Relaxed structures from a DFT study of interstitial Cl in Si2ON2 (Cmc21)

They can include metastable forms and reference structures, such as a clean host or a free molecule. Learned potentials proposed many of the starting structures, and made any amorphous part.

A periodic cell (ClN64O32Si64, charge -1), relaxed in r2SCAN:
161
Lattice="-8.8846 0 9.712 8.8846 0 9.712 -8.8846 11.0019 0" pbc="T T T"
N -6.378 7.581 0.747
O -8.884 9.936 2.229
Si -2.846 1.916 2.428
Si -1.571 4.675 2.422
Si -6.014 7.438 2.429
Si -7.3 10.178 2.374
O -4.441 7.079 2.661
N -6.328 8.974 3.141
N -1.921 0.675 3.183
N 1.921 0.676 3.184
N -2.475 3.428 3.18
N -6.961 6.202 3.185
Cl -8.884 8.759 4.64
Si -11.737 9.078 4.848
Si -6.032 9.078 4.848
Si -1.58 0.81 4.866
Si 1.58 0.81 4.867
Si -5.972 3.577 4.853
Si -2.828 3.575 4.854
Si -7.316 6.312 4.873
Si -1.568 6.333 4.855
O 0 1.087 5.132
O -4.397 3.877 5.082
O -4.437 9.36 5.084
O -8.885 6.187 5.247
N -6.368 2.065 5.599
N -2.457 2.088 5.621
N 2.456 2.089 5.621
N -6.826 4.82 5.632
N -1.919 4.824 5.611
N -6.359 7.55 5.607
N -2.495 7.564 5.61
N -10.985 10.391 5.672
N -6.783 10.391 5.673
Si -6.009 1.926 7.275
Si -2.86 1.928 7.285
Si 2.86 1.929 7.285
Si -7.306 4.663 7.265
Si -1.57 4.68 7.289
Si 1.569 4.681 7.289
Si -11.75 7.416 7.279
Si -6.019 7.417 7.28
Si -2.876 7.425 7.28
Si -10.469 10.192 7.286
Si -7.3 10.193 7.287
Si -1.575 10.172 7.271
O -4.436 1.608 7.52
O 4.435 1.609 7.52
O -8.885 4.316 7.482
O 0 4.353 7.545
O -4.444 7.099 7.545
O -8.884 9.924 7.53
N -6.942 0.686 8.013
N -6.388 3.425 8.043
N -2.499 3.443 8.043
N 2.5 3.445 8.043
N -10.821 6.172 8.036
N -6.947 6.173 8.037
N -1.944 6.19 8.039
N 1.944 6.191 8.039
N -11.347 8.916 8.044
N -6.421 8.918 8.044
N -2.51 8.938 8.026
N -1.951 0.694 8.063
N 1.951 0.695 8.063
Si -7.301 0.828 9.69
Si -1.569 0.838 9.724
Si 1.569 0.84 9.724
Si 7.301 0.828 9.689
Si -11.748 3.578 9.71
Si -6.02 3.579 9.711
Si -2.871 3.585 9.716
Si 2.872 3.586 9.716
Si -10.453 6.322 9.703
Si -7.316 6.323 9.704
Si -1.575 6.34 9.713
Si 1.575 6.341 9.713
Si -14.861 9.085 9.696
Si -11.717 9.068 9.709
Si -6.052 9.069 9.709
Si -2.908 9.084 9.696
O -8.885 1.114 9.916
O -13.287 9.378 9.936
O -4.482 9.379 9.936
O 0 1.176 9.98
O -4.447 3.905 9.958
O 4.447 3.905 9.958
O -8.884 6.646 9.958
O 0 6.662 9.952
N -15.715 10.36 10.436
N -2.053 10.36 10.435
N -6.405 2.08 10.466
N -2.506 2.075 10.474
N 2.506 2.076 10.474
N 6.404 2.078 10.466
N -10.826 4.82 10.464
N -6.942 4.821 10.465
N -1.946 4.829 10.47
N 1.947 4.83 10.47
N -11.367 7.56 10.468
N -6.402 7.562 10.468
N -2.507 7.58 10.459
N -10.809 10.32 10.469
N -6.96 10.322 10.469
Si -6.038 1.917 12.14
Si -2.885 1.931 12.143
Si 2.885 1.932 12.143
Si -7.313 4.676 12.134
Si -1.572 4.684 12.147
Si 1.572 4.685 12.148
Si -11.755 7.418 12.135
Si -6.014 7.42 12.135
Si -2.871 7.437 12.14
Si -10.457 10.174 12.143
Si -7.312 10.175 12.143
Si -1.584 10.178 12.085
O -4.459 1.602 12.381
O 4.459 1.602 12.381
O 0 4.332 12.371
O -8.885 4.358 12.379
O -4.444 7.08 12.373
O -8.884 9.86 12.405
N -1.954 0.685 12.89
N 1.953 0.686 12.89
N -6.408 3.429 12.892
N -2.516 3.443 12.893
N 2.517 3.445 12.893
N -10.829 6.18 12.896
N -6.941 6.181 12.896
N -1.925 6.201 12.897
N -11.377 8.926 12.889
N -6.391 8.928 12.889
N -2.556 8.973 12.853
Si -1.577 0.831 14.563
Si 1.577 0.832 14.563
Si -6.057 3.576 14.565
Si -2.912 3.576 14.565
Si -7.316 6.334 14.567
Si -1.569 6.31 14.585
Si -11.756 9.07 14.561
Si -6.012 9.072 14.561
O 0 1.151 14.806
O -4.487 3.878 14.793
O -8.885 6.677 14.804
O -4.447 9.361 14.795
N -2.517 2.063 15.31
N -6.965 4.825 15.323
N -2.059 4.819 15.343
N -2.525 7.549 15.318
N -6.39 7.566 15.322
N -10.829 10.317 15.309
N -6.939 10.319 15.31
Si -2.876 1.926 16.986
Si -1.578 4.663 16.977
Si -6.008 7.426 16.992
Si -7.31 10.174 16.983
O -8.885 9.845 17.226
O -4.441 7.099 17.257
N -1.944 0.686 17.724
N -6.374 8.94 17.738
N -2.496 3.424 17.755

A periodic cell (ClN64O32Si64, charge +1), relaxed in r2SCAN:
161
Lattice="-8.8846 0 9.712 8.8846 0 9.712 -8.8846 11.0019 0" pbc="T T T"
N -6.377 7.549 0.754
Si -2.967 2.024 2.358
Si -6.005 7.385 2.424
Si -7.24 10.147 2.439
Cl -0.389 1.781 2.654
O -4.432 7.071 2.657
O -8.841 9.873 2.695
N -1.788 0.8 3.147
N -2.59 3.498 3.147
N 2.082 0.609 3.239
N -6.929 6.152 3.187
N -6.368 8.886 3.191
Si -2.887 3.609 4.849
Si -1.559 6.345 4.844
Si 1.651 0.769 4.896
Si -6.024 3.556 4.858
Si -7.303 6.304 4.859
Si -5.988 9.033 4.865
Si -11.767 9.079 4.855
Si -1.52 0.838 4.983
O -4.454 3.887 5.13
O -8.872 6.655 5.102
O -4.427 9.388 5.103
O 0.057 1.046 5.208
N -6.377 2.041 5.602
N -2.472 2.094 5.602
N 2.514 2.055 5.622
N -6.955 4.788 5.61
N -1.941 4.83 5.593
N -6.361 7.529 5.617
N -2.484 7.578 5.602
N -10.854 10.329 5.608
N -6.903 10.265 5.636
Si -6 1.9 7.272
Si -2.861 1.942 7.289
Si 2.862 1.908 7.296
Si -7.315 4.645 7.286
Si -1.568 4.686 7.273
Si 1.57 4.657 7.284
Si -11.755 7.424 7.271
Si -6.003 7.392 7.292
Si -2.861 7.429 7.273
Si -7.305 10.138 7.298
Si -10.456 10.165 7.291
O -4.422 1.595 7.508
O 4.434 1.602 7.53
O -8.89 4.334 7.526
O -0.004 4.338 7.52
O -4.427 7.087 7.534
O -8.887 9.824 7.514
N -6.882 0.639 8.027
N -1.919 0.694 8.017
N 1.949 0.654 8.042
N -6.393 3.398 8.041
N 2.483 3.412 8.047
N -2.504 3.453 8.028
N -10.813 6.193 8.017
N -6.929 6.152 8.041
N -1.926 6.197 8.027
N 1.948 6.162 8.038
N -11.4 8.939 8.027
N -2.496 8.943 8.023
N -6.384 8.899 8.051
Si 7.298 0.844 9.641
Si -7.302 0.801 9.679
Si -1.556 0.837 9.698
Si 1.583 0.806 9.714
O -8.886 1.144 9.739
Si -6.025 3.555 9.714
Si -2.87 3.591 9.704
Si 2.861 3.565 9.714
Si -10.446 6.341 9.69
Si -7.303 6.311 9.711
Si -1.562 6.341 9.7
Si 1.576 6.314 9.71
Si -14.9 9.057 9.707
Si -11.76 9.085 9.703
Si -6.006 9.058 9.718
Si -2.869 9.089 9.689
O 0.015 1.148 9.956
O -4.45 3.874 9.958
O 4.432 3.913 9.953
O -8.874 6.65 9.95
O 0.008 6.657 9.957
O -13.332 9.403 9.957
O -4.434 9.412 9.959
N -2.474 2.083 10.446
N 6.336 2.069 10.415
N -10.834 4.827 10.441
N -11.378 7.576 10.449
N -10.827 10.33 10.445
N -1.925 10.344 10.448
N -6.416 2.045 10.482
N 2.521 2.044 10.468
N -6.946 4.797 10.47
N -1.951 4.839 10.458
N 1.937 4.802 10.467
N -6.366 7.545 10.468
N -2.476 7.596 10.461
N -15.832 10.301 10.467
N -6.94 10.297 10.465
Si -5.984 1.898 12.145
Si -2.837 1.943 12.119
Si 2.853 1.889 12.145
Si -10.482 4.725 12.118
Si -7.31 4.675 12.143
Si -1.561 4.692 12.128
Si 1.578 4.651 12.139
Si -11.758 7.441 12.121
Si -6.001 7.413 12.142
Si -2.858 7.441 12.127
Si -7.322 10.149 12.134
Si -1.508 10.108 12.079
Si -10.458 10.181 12.12
O 4.44 1.513 12.419
O -4.408 1.628 12.36
O 0.004 4.341 12.382
O -8.903 4.44 12.383
O -4.421 7.122 12.39
O -8.893 9.828 12.371
N -1.921 0.696 12.872
N 1.928 0.658 12.893
N -6.436 3.391 12.898
N 2.514 3.406 12.89
N -2.489 3.454 12.876
N -10.829 6.216 12.886
N -6.904 6.165 12.902
N -1.917 6.214 12.879
N -6.391 8.917 12.892
N -11.4 8.951 12.871
N -2.496 8.984 12.885
Si -1.569 0.837 14.549
Si -2.874 3.592 14.543
Si -11.744 9.081 14.549
Si 1.564 0.809 14.568
Si -6.022 3.563 14.565
Si -7.298 6.314 14.569
Si -1.558 6.336 14.558
Si -6.023 9.061 14.563
O 0 1.161 14.817
O -4.451 3.909 14.775
O -8.87 6.651 14.798
O -4.449 9.405 14.795
N -2.512 2.076 15.291
N -6.945 4.8 15.323
N -1.945 4.828 15.304
N -6.374 7.553 15.324
N -2.492 7.579 15.307
N -10.818 10.322 15.291
N -6.953 10.296 15.311
Si -2.891 1.93 16.959
Si -1.569 4.678 16.975
Si -6.011 7.403 16.997
Si -10.457 10.178 16.963
Si -7.307 10.151 16.985
O -4.436 7.084 17.233
O -8.887 9.864 17.233
N -1.987 0.676 17.706
N -2.514 3.442 17.716
N -6.393 8.909 17.749
Si -2.886 3.606 19.379

A periodic cell (ClN64O32Si64, atomic moments summing to 0.9 μB), relaxed in r2SCAN:
161
Lattice="-8.8846 0 9.712 8.8846 0 9.712 -8.8846 11.0019 0" pbc="T T T"
N -6.393 7.565 0.748
Si -2.892 1.92 2.418
Si -1.611 4.708 2.447
Si -6.038 7.421 2.424
Si -7.3 10.177 2.425
O -4.467 7.113 2.661
O -8.885 9.901 2.656
N -2.019 0.654 3.197
N 2.02 0.653 3.197
N -2.532 3.447 3.178
N -6.956 6.18 3.18
N -6.41 8.92 3.186
Si -1.582 0.821 4.849
Si 1.581 0.821 4.849
Si -6.019 3.579 4.853
Si -2.879 3.583 4.857
Si -7.315 6.325 4.856
Si -1.577 6.341 4.852
Si -11.746 9.075 4.855
Si -6.023 9.075 4.855
O 0 1.135 5.066
O -4.45 3.906 5.114
O -8.884 6.654 5.108
O -4.451 9.403 5.096
N -6.384 2.066 5.601
N -2.491 2.074 5.607
N 2.49 2.074 5.607
N -6.948 4.816 5.61
N -1.944 4.825 5.603
N -6.386 7.563 5.611
N -2.501 7.579 5.61
N -10.825 10.316 5.613
N -6.944 10.316 5.614
Si -6.003 1.921 7.27
Si -2.86 1.926 7.279
Si 2.86 1.926 7.279
Si -7.314 4.668 7.284
Si -1.572 4.675 7.275
Si 1.571 4.675 7.275
Si -11.753 7.419 7.284
Si -6.017 7.419 7.284
Si -2.873 7.42 7.279
Si -10.455 10.172 7.284
Si -7.315 10.172 7.284
Si -1.577 10.163 7.266
O -4.432 1.603 7.518
O 4.431 1.603 7.518
O -8.885 4.343 7.531
O 0 4.35 7.522
O -4.444 7.093 7.528
O -8.885 9.844 7.534
N -6.909 0.663 8.012
N -1.939 0.683 8.034
N 1.939 0.682 8.034
N -6.388 3.425 8.036
N -2.497 3.436 8.033
N 2.497 3.437 8.034
N -10.828 6.177 8.042
N -6.941 6.177 8.042
N -1.943 6.182 8.032
N 1.942 6.182 8.033
N -11.381 8.93 8.036
N -6.388 8.93 8.036
N -2.501 8.927 8.033
Si -7.274 0.798 9.676
Si -1.571 0.829 9.707
Si 1.571 0.829 9.707
Si 7.274 0.798 9.676
Si -11.757 3.567 9.709
Si -6.013 3.567 9.709
Si -2.872 3.581 9.706
Si 2.872 3.581 9.706
Si -10.457 6.324 9.715
Si -7.313 6.324 9.716
Si -1.571 6.325 9.704
Si 1.571 6.325 9.704
Si -14.895 9.069 9.705
Si -11.751 9.077 9.707
Si -6.019 9.077 9.707
Si -2.875 9.069 9.705
O -8.885 1.04 9.804
O 0 1.154 9.956
O -4.444 3.915 9.953
O 4.444 3.915 9.953
O 0 6.649 9.95
O -8.885 6.656 9.959
O -13.324 9.396 9.95
O -4.445 9.396 9.95
N -6.332 2.03 10.434
N 6.332 2.03 10.434
N -2.495 2.072 10.46
N 2.495 2.073 10.46
N -10.817 4.808 10.474
N -6.952 4.808 10.475
N -1.943 4.818 10.462
N 1.942 4.818 10.462
N -11.389 7.566 10.464
N -6.381 7.566 10.464
N -2.492 7.565 10.46
N -15.811 10.309 10.464
N -10.826 10.32 10.46
N -6.943 10.32 10.461
N -1.959 10.31 10.464
Cl -8.885 2.512 11.768
Si -5.993 1.92 12.13
Si -2.856 1.927 12.135
Si 2.856 1.928 12.135
Si -1.569 4.672 12.134
Si 1.568 4.672 12.135
Si -11.784 7.441 12.134
Si -5.986 7.441 12.134
Si -2.847 7.421 12.136
Si -10.456 10.174 12.134
Si -7.314 10.175 12.135
Si -1.585 10.177 12.137
Si -7.273 4.708 12.159
O -4.423 1.607 12.384
O 4.422 1.608 12.384
O -0.001 4.335 12.374
O -4.418 7.113 12.373
O -8.885 9.838 12.381
O -8.885 4.663 12.571
N -1.929 0.687 12.884
N 1.929 0.687 12.884
N -6.353 3.447 12.89
N -2.495 3.437 12.892
N 2.495 3.437 12.892
N -10.895 6.203 12.908
N -6.873 6.203 12.909
N -1.929 6.18 12.892
N -11.401 8.946 12.885
N -6.368 8.946 12.885
N -2.475 8.92 12.898
Si -1.571 0.828 14.56
Si 1.57 0.828 14.56
Si -6.005 3.583 14.57
Si -2.866 3.579 14.564
Si -7.307 6.341 14.565
Si -1.569 6.325 14.568
Si -11.763 9.083 14.56
Si -6.006 9.084 14.56
O 0 1.153 14.815
O -4.435 3.906 14.826
O -8.884 6.673 14.786
O -4.434 9.403 14.808
N -2.501 2.066 15.313
N -6.941 4.825 15.316
N -1.938 4.816 15.322
N -6.383 7.579 15.322
N -2.498 7.563 15.323
N -10.829 10.318 15.307
N -6.941 10.318 15.307
Si -2.883 1.921 16.982
Si -1.572 4.668 16.996
Si -6.012 7.42 16.991
Si -7.309 10.163 16.978
O -4.441 7.093 17.24
O -8.885 9.846 17.219
N -1.976 0.663 17.723
N -2.497 3.425 17.747
N -6.384 8.928 17.745

A periodic cell (ClN64O32Si64, atomic moments summing to 0.8 μB), relaxed in r2SCAN:
161
Lattice="-8.8846 0 9.712 8.8846 0 9.712 -8.8846 11.0019 0" pbc="T T T"
N -6.359 7.548 0.75
N -2.334 2.147 0.826
Si -1.565 4.694 2.438
Si -6.01 7.416 2.429
Si -7.323 10.162 2.416
Si -2.827 1.962 2.456
O -4.439 7.098 2.687
O -8.899 9.845 2.655
N -1.961 0.677 3.199
N 1.929 0.673 3.166
N -2.473 3.462 3.216
N -6.939 6.175 3.181
N -6.397 8.923 3.177
Si 1.541 0.817 4.835
Si -6.02 9.073 4.849
Si -1.598 0.826 4.867
Si -6.017 3.575 4.866
Si -2.872 3.597 4.874
Si -7.313 6.322 4.856
Si -1.566 6.341 4.865
Si -11.762 9.078 4.859
O -0.026 1.134 5.094
O -4.449 3.92 5.106
O -8.884 6.653 5.104
O -4.451 9.409 5.099
N -6.364 2.052 5.606
N -2.507 2.08 5.62
N 2.423 2.08 5.578
N -6.955 4.809 5.611
N -1.946 4.836 5.626
N -6.379 7.559 5.605
N -2.492 7.584 5.618
N -10.849 10.321 5.62
N -6.958 10.31 5.595
O 4.436 1.632 7.229
Si 2.849 1.912 7.229
Si -6.006 1.911 7.282
Si -2.865 1.928 7.292
Si -7.325 4.665 7.284
Si -1.564 4.678 7.291
Si 1.583 4.659 7.275
Si -11.755 7.428 7.285
Si -6.011 7.415 7.28
Si -2.867 7.426 7.289
Si -10.464 10.174 7.287
Si -7.326 10.163 7.269
Si -1.584 10.188 7.294
O -4.435 1.598 7.543
O -8.898 4.343 7.531
O 0.009 4.341 7.53
O -4.439 7.084 7.524
O -8.895 9.829 7.526
N -6.924 0.663 8.03
N -1.937 0.685 8.043
N 1.892 0.693 8
N -6.393 3.42 8.029
N -2.496 3.44 8.045
N 2.514 3.414 8.034
N -10.838 6.187 8.041
N -6.948 6.176 8.032
N -1.926 6.192 8.044
N 1.965 6.161 8.037
N -11.39 8.937 8.045
N -6.385 8.93 8.03
N -2.508 8.94 8.044
Si -7.292 0.803 9.702
Si -1.578 0.833 9.718
Si 1.549 0.776 9.686
Si 7.324 0.84 9.724
Si -11.717 3.58 9.732
Si -6.02 3.565 9.703
Si -2.875 3.583 9.716
Si 2.892 3.583 9.696
Si -10.475 6.343 9.712
Si -7.338 6.304 9.704
Si -1.542 6.32 9.715
Si 1.6 6.311 9.707
Si -6.04 9.026 9.713
Si -2.855 9.041 9.724
Si -14.893 9.063 9.708
Si -11.756 9.088 9.717
Cl 4.274 0.696 9.786
O -8.862 1.103 9.938
O -8.903 6.647 9.941
O -0.003 1.16 9.965
O 4.46 3.848 9.985
O -4.45 3.902 9.953
O 0.033 6.619 9.954
O -4.448 9.11 10.007
O -13.328 9.414 9.954
N -6.372 2.049 10.454
N -2.502 2.072 10.467
N 2.444 2.073 10.496
N -6.964 4.794 10.452
N -1.945 4.82 10.466
N 1.965 4.8 10.469
N -10.847 4.853 10.483
N -6.445 7.537 10.475
N -11.388 7.583 10.475
N -2.413 7.566 10.492
N -15.823 10.296 10.459
N -10.826 10.325 10.471
N -7.009 10.26 10.451
N -1.975 10.329 10.47
Si -6.013 1.908 12.13
Si -2.872 1.925 12.14
Si -7.311 4.663 12.13
Si -1.577 4.673 12.138
Si 1.568 4.67 12.142
Si -11.753 7.434 12.149
Si -6.012 7.4 12.127
Si -2.858 7.416 12.14
Si -7.322 10.147 12.138
Si -10.46 10.18 12.147
Si -1.59 10.176 12.143
Si 2.889 1.922 12.19
O -4.434 7.075 12.346
O -4.442 1.582 12.384
O -0.003 4.347 12.369
O -8.882 4.354 12.386
O -8.893 9.851 12.418
O 4.469 1.707 12.451
N -1.936 0.692 12.893
N 1.977 0.653 12.892
N -6.38 3.424 12.872
N -2.508 3.439 12.887
N 2.473 3.427 12.909
N -10.815 6.205 12.903
N -6.93 6.164 12.895
N -1.938 6.178 12.904
N -11.392 8.946 12.902
N -6.383 8.912 12.886
N -2.51 8.931 12.899
Si -6.022 3.567 14.547
Si -1.546 0.834 14.561
Si 1.598 0.804 14.568
Si -2.862 3.584 14.562
Si -7.306 6.318 14.563
Si -1.574 6.333 14.574
Si -11.759 9.093 14.575
Si -6.015 9.062 14.56
O 0.031 1.131 14.793
O -4.444 3.863 14.802
O -8.874 6.653 14.819
O -4.449 9.398 14.815
N -2.414 2.101 15.311
N -6.935 4.811 15.316
N -1.96 4.833 15.33
N -6.377 7.556 15.316
N -2.496 7.575 15.327
N -10.836 10.337 15.33
N -6.941 10.296 15.321
Si -2.865 1.936 16.959
Si -1.587 4.674 17.002
Si -6.012 7.411 16.988
Si -7.315 10.159 16.993
O -4.441 7.097 17.239
O -8.893 9.86 17.242
N -6.394 8.913 17.749
N -1.961 0.701 17.76
N -2.512 3.43 17.76

A periodic cell (ClN32O16Si32, charge -1), relaxed in r2SCAN:
81
Lattice="8.8846 -5.5009 0 -8.8846 -5.5009 0 0 -5.5009 -9.712" pbc="T T T"
Si -2.883 -12.934 -9.679
Si 2.873 -12.935 -9.681
Si -1.575 -10.179 -9.673
Si 1.567 -10.181 -9.673
Si -2.856 -7.416 -9.684
Si 2.847 -7.418 -9.684
O -4.46 -12.583 -9.456
O 4.45 -12.581 -9.457
O -0.004 -9.839 -9.435
N -2.543 -14.465 -8.973
N 2.539 -14.467 -8.972
N -6.966 -11.68 -8.925
N -1.944 -11.692 -8.923
N 1.933 -11.696 -8.922
N 6.957 -11.678 -8.924
N -2.502 -8.931 -8.93
N 2.493 -8.933 -8.93
Cl -0.003 -14.262 -7.478
Si -6.077 -9.068 -7.267
Si -2.912 -9.062 -7.26
Si 2.902 -9.064 -7.26
Si 6.068 -9.065 -7.269
Si -1.576 -11.801 -7.239
Si 1.563 -11.804 -7.239
Si -1.588 -6.314 -7.242
Si 1.577 -6.316 -7.243
O -4.485 -9.308 -7.05
O 4.476 -9.309 -7.053
O -0.005 -6.591 -6.979
O -0.006 -11.672 -6.874
N -2.502 -13.048 -6.5
N 2.491 -13.049 -6.5
N -2.078 -10.321 -6.482
N 2.07 -10.324 -6.483
N -2.482 -7.578 -6.495
N 2.472 -7.581 -6.495
N -6.792 -10.393 -6.438
N 6.784 -10.389 -6.438
Si -1.588 -10.162 -4.85
Si 1.58 -10.165 -4.851
Si -6.031 -7.422 -4.837
Si -2.878 -7.423 -4.829
Si 2.87 -7.427 -4.83
Si 6.023 -7.42 -4.836
Si -1.589 -4.693 -4.824
Si 1.583 -4.695 -4.823
O -0.003 -9.816 -4.645
O -4.454 -7.115 -4.578
O 4.445 -7.117 -4.578
O -0.003 -4.437 -4.585
N -1.945 -11.674 -4.087
N 1.935 -11.677 -4.088
N -6.433 -8.919 -4.066
N -2.503 -8.928 -4.068
N 2.495 -8.931 -4.068
N 6.428 -8.918 -4.065
N -1.969 -6.19 -4.049
N 1.96 -6.194 -4.05
Si -2.914 -9.077 -2.411
Si 2.905 -9.079 -2.41
Si -7.306 -6.318 -2.418
Si -1.579 -6.345 -2.389
Si 1.569 -6.347 -2.39
Si 7.296 -6.315 -2.418
Si -2.828 -3.573 -2.4
Si 2.819 -3.575 -2.4
O -0.005 -12.084 -2.187
O -4.49 -9.367 -2.179
O 4.482 -9.367 -2.18
O -0.005 -6.679 -2.153
N -2.072 -10.356 -1.663
N 2.066 -10.36 -1.663
N -6.439 -7.581 -1.636
N -2.512 -7.578 -1.641
N 2.502 -7.58 -1.642
N 6.428 -7.578 -1.637
N -1.934 -4.829 -1.636
N 1.926 -4.832 -1.636
O -0.002 -9.941 -0.176
Si -7.302 -4.679 -0.022
Si 7.297 -4.677 -0.022

A periodic cell (ClN32O16Si32, charge +1), relaxed in HSE06:
81
Lattice="8.8846 -5.5009 0 -8.8846 -5.5009 0 0 -5.5009 -9.712" pbc="T T T"
O 0.005 -15.369 -9.7
Si 2.863 -12.972 -9.694
Si 1.589 -10.217 -9.705
Si 2.852 -7.463 -9.705
O -4.466 -12.605 -9.47
O 4.439 -12.636 -9.464
O 0.023 -9.871 -9.46
N -2.529 -14.423 -9.009
N -1.976 -11.656 -8.986
N 6.95 -11.651 -8.978
N -2.448 -8.895 -8.972
N 2.467 -14.48 -8.929
N -6.957 -11.722 -8.943
N 1.947 -11.725 -8.942
N 2.524 -8.982 -8.942
Si 5.94 -8.981 -7.358
Si -1.499 -6.387 -7.351
Si 1.559 -11.854 -7.277
Si -1.608 -11.767 -7.314
Si -6.001 -9.122 -7.269
Si 2.882 -9.148 -7.272
Si -2.855 -9.031 -7.312
Si 1.647 -6.379 -7.263
Cl -0.383 -14.734 -7.06
O -0.035 -12.054 -7.056
O -4.416 -9.329 -7.061
O 4.471 -9.509 -7.015
O 0.046 -6.641 -7.012
N -2.584 -13.004 -6.572
N 7.118 -10.199 -6.568
N 2.406 -13.145 -6.511
N -6.787 -10.425 -6.461
N 1.977 -10.376 -6.508
N -1.952 -10.268 -6.546
N 2.532 -7.643 -6.515
N -2.494 -7.5 -6.549
Si -1.565 -10.149 -4.876
Si -6.049 -7.465 -4.852
Si -2.9 -7.417 -4.872
Si 6.012 -7.399 -4.873
Si 1.574 -10.215 -4.844
Si 2.889 -7.491 -4.834
Si 1.651 -4.756 -4.81
O -4.472 -7.108 -4.675
Si -1.515 -4.668 -4.732
O 0.007 -9.843 -4.628
O 4.45 -7.144 -4.577
O 0.06 -4.479 -4.51
N -1.938 -11.668 -4.139
N 1.915 -11.733 -4.096
N -6.374 -8.972 -4.08
N 2.52 -8.995 -4.089
N -2.507 -8.915 -4.125
N 6.434 -8.904 -4.113
N 1.979 -6.26 -4.067
N -1.991 -6.172 -4.109
Si -2.9 -9.071 -2.457
Si 7.308 -6.316 -2.463
Si 2.897 -9.131 -2.421
Si -7.316 -6.374 -2.423
Si 1.573 -6.397 -2.406
Si -1.573 -6.335 -2.432
Si -2.849 -3.564 -2.432
Si 2.854 -3.623 -2.407
O -0.015 -12.129 -2.186
O -4.455 -9.404 -2.18
O 4.479 -9.41 -2.2
O -0.013 -6.696 -2.207
N 2.03 -10.399 -1.669
N -1.994 -10.322 -1.719
N -6.435 -7.633 -1.65
N -2.528 -7.557 -1.703
N 6.388 -7.553 -1.692
N 1.956 -4.885 -1.66
N -1.906 -4.804 -1.697
N 2.483 -7.641 -1.646
Si 7.304 -4.652 -0.075
Si -2.898 -7.393 -0.04
Si -7.299 -4.719 -0.027
Si -1.547 -4.654 -0.021
Si -2.872 -1.907 -0.025

A periodic cell (ClN32O16Si32, net moment 1 μB), relaxed in HSE06:
81
Lattice="8.8846 -5.5009 0 -8.8846 -5.5009 0 0 -5.5009 -9.712" pbc="T T T"
O -0.005 -15.463 -9.625
O -4.44 -12.597 -9.492
O 4.431 -12.598 -9.492
O -0.004 -9.844 -9.478
N -2.54 -14.462 -9
N 2.529 -14.463 -9.001
N -6.925 -11.689 -8.967
N -1.943 -11.685 -8.958
N 1.933 -11.685 -8.957
N 6.914 -11.689 -8.968
N -2.505 -8.931 -8.968
N 2.497 -8.931 -8.969
Cl -0.004 -13.95 -7.692
Si -1.613 -11.791 -7.277
Si 1.605 -11.793 -7.276
Si -6.029 -9.073 -7.308
Si -2.893 -9.058 -7.297
Si 2.884 -9.057 -7.298
Si 6.02 -9.072 -7.307
Si -1.589 -6.322 -7.297
Si 1.579 -6.323 -7.296
O -4.46 -9.364 -7.066
O 4.45 -9.36 -7.063
O -0.005 -6.606 -7.072
O -0.004 -11.842 -6.868
N -2.521 -13.052 -6.541
N 2.514 -13.053 -6.54
N -6.885 -10.343 -6.524
N -2.019 -10.303 -6.524
N 2.011 -10.304 -6.525
N 6.876 -10.342 -6.523
N -2.495 -7.566 -6.536
N 2.484 -7.567 -6.534
Si -1.582 -10.162 -4.871
Si 1.573 -10.164 -4.872
Si -6.012 -7.417 -4.866
Si -2.87 -7.417 -4.865
Si 2.861 -7.417 -4.864
Si 6.003 -7.417 -4.867
Si -1.583 -4.673 -4.869
Si 1.574 -4.674 -4.87
O -0.004 -9.836 -4.655
O -0.004 -4.362 -4.653
O -4.441 -7.101 -4.613
O 4.433 -7.101 -4.614
N -1.951 -11.677 -4.122
N 1.942 -11.677 -4.121
N -6.404 -8.923 -4.112
N -2.495 -8.921 -4.106
N 2.486 -8.922 -4.108
N 6.395 -8.922 -4.111
N -1.951 -6.177 -4.106
N 1.941 -6.178 -4.105
Si -7.314 -6.335 -2.453
Si 7.304 -6.334 -2.455
Si -2.886 -9.076 -2.445
Si 2.877 -9.075 -2.446
Si -1.575 -6.328 -2.437
Si 1.566 -6.33 -2.436
Si -2.864 -3.58 -2.442
Si 2.855 -3.581 -2.443
O -0.005 -12.138 -2.214
O -4.458 -9.39 -2.207
O 4.448 -9.389 -2.207
O -0.005 -6.649 -2.193
N -1.988 -10.339 -1.704
N 1.98 -10.339 -1.705
N -6.403 -7.578 -1.685
N -2.494 -7.574 -1.684
N 2.485 -7.574 -1.683
N 6.394 -7.577 -1.686
N -1.95 -4.823 -1.676
N 1.941 -4.824 -1.677
Si -2.87 -7.43 -0.015
Si 2.86 -7.43 -0.014
Si -7.282 -4.701 -0.044
Si -1.576 -4.67 -0.006
Si 1.567 -4.671 -0.007
Si 7.272 -4.7 -0.043
Si -2.882 -1.927 -0.019
Si 2.874 -1.927 -0.018
